Relaxed structures: ZrAu3Al2

In ZrAu3Al2, one Au atom in 18 (11-fold site) was replaced by Pd, In or Pt. All runs used one cell of 36 atoms, in which the atoms and the lattice relaxed.

ZrAu3Al2 (P63/mmc), relaxed in r2SCAN (VASP):
{"group": "P6_3/mmc", "cell": {"a": 4.421, "c": 12.428}, "sites": [["Al", "4f", "1/3", "2/3", 0.5902], ["Au", "2a", 0, 0, 0], ["Au", "4f", "1/3", "2/3", 0.1343], ["Zr", "2b", 0, 0, 0.25]]}

ZrAu3Al2 (P63/mmc), relaxed in PBEsol (VASP):
{"group": "P6_3/mmc", "cell": {"a": 4.413, "c": 12.247}, "sites": [["Al", "4f", "1/3", "2/3", 0.0941], ["Au", "2a", 0, 0, 0], ["Au", "4f", "1/3", "2/3", 0.6332], ["Zr", "2b", 0, 0, 0.25]]}

Pd substituting for Au (11-fold site) in ZrAu3Al2 (P63/mmc), 1 in 18, relaxed in r2SCAN (VASP):
{"group": "P31m", "cell": {"a": 7.641, "c": 12.429}, "sites": [["Al", "1a", 0, 0, 0.5858], ["Al", "1a", 0, 0, 0.9159], ["Al", "2b", "1/3", "2/3", 0.5893], ["Al", "2b", "1/3", "2/3", 0.9131], ["Al", "3c", 0, 0.3288, 0.0899], ["Al", "3c", 0, 0.332, 0.4103], ["Au", "1a", 0, 0, 0.3581], ["Au", "2b", "1/3", "2/3", 0.1351], ["Au", "2b", "1/3", "2/3", 0.3649], ["Au", "3c", 0, 0.3331, 0.6345], ["Au", "3c", 0, 0.3355, 0.8653], ["Au", "3c", 0, 0.6656, 0.4992], ["Au", "3c", 0, 0.6706, 0.0034], ["Pd", "1a", 0, 0, 0.1289], ["Zr", "3c", 0, 0.6677, 0.7505], ["Zr", "3c", 0, 0.6686, 0.2491]]}

Pd substituting for Au (11-fold site) in ZrAu3Al2 (P63/mmc), 1 in 18, relaxed in PBEsol (VASP):
{"group": "P31m", "cell": {"a": 7.632, "c": 12.229}, "sites": [["Al", "1a", 0, 0, 0.5901], ["Al", "1a", 0, 0, 0.9119], ["Al", "2b", "1/3", "2/3", 0.594], ["Al", "2b", "1/3", "2/3", 0.9086], ["Al", "3c", 0, 0.3284, 0.095], ["Al", "3c", 0, 0.3321, 0.4056], ["Au", "1a", 0, 0, 0.3592], ["Au", "2b", "1/3", "2/3", 0.1335], ["Au", "2b", "1/3", "2/3", 0.3665], ["Au", "3c", 0, 0.3329, 0.6331], ["Au", "3c", 0, 0.3352, 0.8668], ["Au", "3c", 0, 0.6659, 0.4992], ["Au", "3c", 0, 0.6704, 0.0027], ["Pd", "1a", 0, 0, 0.1277], ["Zr", "3c", 0, 0.6675, 0.7504], ["Zr", "3c", 0, 0.6679, 0.2492]]}

In substituting for Au (11-fold site) in ZrAu3Al2 (P63/mmc), 1 in 18, relaxed in r2SCAN (VASP):
{"group": "P31m", "cell": {"a": 7.692, "c": 12.428}, "sites": [["Al", "1a", 0, 0, 0.6051], ["Al", "1a", 0, 0, 0.874], ["Al", "2b", "1/3", "2/3", 0.5895], ["Al", "2b", "1/3", "2/3", 0.9121], ["Al", "3c", 0, 0.3336, 0.4097], ["Al", "3c", 0, 0.3506, 0.0873], ["Au", "1a", 0, 0, 0.3687], ["Au", "2b", "1/3", "2/3", 0.1366], ["Au", "2b", "1/3", "2/3", 0.3694], ["Au", "3c", 0, 0.3374, 0.6334], ["Au", "3c", 0, 0.3424, 0.8661], ["Au", "3c", 0, 0.6759, 0.5023], ["Au", "3c", 0, 0.6943, 0.998], ["In", "1a", 0, 0, 0.1405], ["Zr", "3c", 0, 0.661, 0.252], ["Zr", "3c", 0, 0.6638, 0.7501]]}

In substituting for Au (11-fold site) in ZrAu3Al2 (P63/mmc), 1 in 18, relaxed in PBEsol (VASP):
{"group": "P31m", "cell": {"a": 7.673, "c": 12.263}, "sites": [["Al", "1a", 0, 0, 0.6038], ["Al", "1a", 0, 0, 0.8748], ["Al", "2b", "1/3", "2/3", 0.5942], ["Al", "2b", "1/3", "2/3", 0.9071], ["Al", "3c", 0, 0.3336, 0.4065], ["Al", "3c", 0, 0.3489, 0.0903], ["Au", "1a", 0, 0, 0.3708], ["Au", "2b", "1/3", "2/3", 0.1361], ["Au", "2b", "1/3", "2/3", 0.3701], ["Au", "3c", 0, 0.3345, 0.6328], ["Au", "3c", 0, 0.3387, 0.8667], ["Au", "3c", 0, 0.6725, 0.502], ["Au", "3c", 0, 0.6886, 0.9983], ["In", "1a", 0, 0, 0.1402], ["Zr", "3c", 0, 0.662, 0.2517], ["Zr", "3c", 0, 0.6621, 0.7501]]}

Pt substituting for Au (11-fold site) in ZrAu3Al2 (P63/mmc), 1 in 18, relaxed in r2SCAN (VASP):
{"group": "P31m", "cell": {"a": 7.635, "c": 12.457}, "sites": [["Al", "1a", 0, 0, 0.0763], ["Al", "1a", 0, 0, 0.413], ["Al", "2b", "1/3", "2/3", 0.0888], ["Al", "2b", "1/3", "2/3", 0.4113], ["Al", "3c", 0, 0.6659, 0.5885], ["Al", "3c", 0, 0.6726, 0.911], ["Au", "1a", 0, 0, 0.635], ["Au", "2b", "1/3", "2/3", 0.6366], ["Au", "2b", "1/3", "2/3", 0.8651], ["Au", "3c", 0, 0.3351, 0.5014], ["Au", "3c", 0, 0.3389, 0.9989], ["Au", "3c", 0, 0.6675, 0.3651], ["Au", "3c", 0, 0.6696, 0.1351], ["Pt", "1a", 0, 0, 0.8658], ["Zr", "3c", 0, 0.3279, 0.7523], ["Zr", "3c", 0, 0.3334, 0.25]]}

Pt substituting for Au (11-fold site) in ZrAu3Al2 (P63/mmc), 1 in 18, relaxed in PBEsol (VASP):
{"group": "P31m", "cell": {"a": 7.628, "c": 12.252}, "sites": [["Al", "1a", 0, 0, 0.5915], ["Al", "1a", 0, 0, 0.918], ["Al", "2b", "1/3", "2/3", 0.5933], ["Al", "2b", "1/3", "2/3", 0.9074], ["Al", "3c", 0, 0.3285, 0.094], ["Al", "3c", 0, 0.334, 0.4065], ["Au", "1a", 0, 0, 0.3653], ["Au", "2b", "1/3", "2/3", 0.1336], ["Au", "2b", "1/3", "2/3", 0.3653], ["Au", "3c", 0, 0.332, 0.8661], ["Au", "3c", 0, 0.333, 0.6332], ["Au", "3c", 0, 0.6636, 0.0011], ["Au", "3c", 0, 0.6652, 0.4988], ["Pt", "1a", 0, 0, 0.1316], ["Zr", "3c", 0, 0.6676, 0.7501], ["Zr", "3c", 0, 0.6712, 0.2481]]}
